Relaxed structures: MnSiN2

In MnSiN2, every Mn atom was replaced by Ni, Zn or Cd. Each began in the structure of MnSiN2, and the atoms and the lattice relaxed within its symmetry.

CdSiN2 (Cm), relaxed in PBEsol (VASP):
{"group": "Cm", "cell": {"a": 5.401, "b": 3.118, "c": 5.738, "beta": 90.0}, "sites": [["Cd", "2a", 0.0001, 0, 0.5122], ["N", "2a", 0.1667, 0.5, 0.3068], ["N", "2a", 0.4999, 0.5, 0.9084], ["Si", "2a", 0.1666, 0.5, 0.0225]]}

CdSiN2 (Cm), held on the lattice of MnSiN2, relaxed in PBEsol (VASP):
{"group": "Cm", "cell": {"a": 4.926, "b": 2.829, "c": 5.426, "beta": 90.12}, "sites": [["Cd", "2a", 0.437, 0.5, 0.4676], ["N", "2a", 0.0577, 0, 0.1033], ["N", "2a", 0.2742, 0, 0.7038], ["Si", "2a", 0.3978, 0, 0.9753]]}
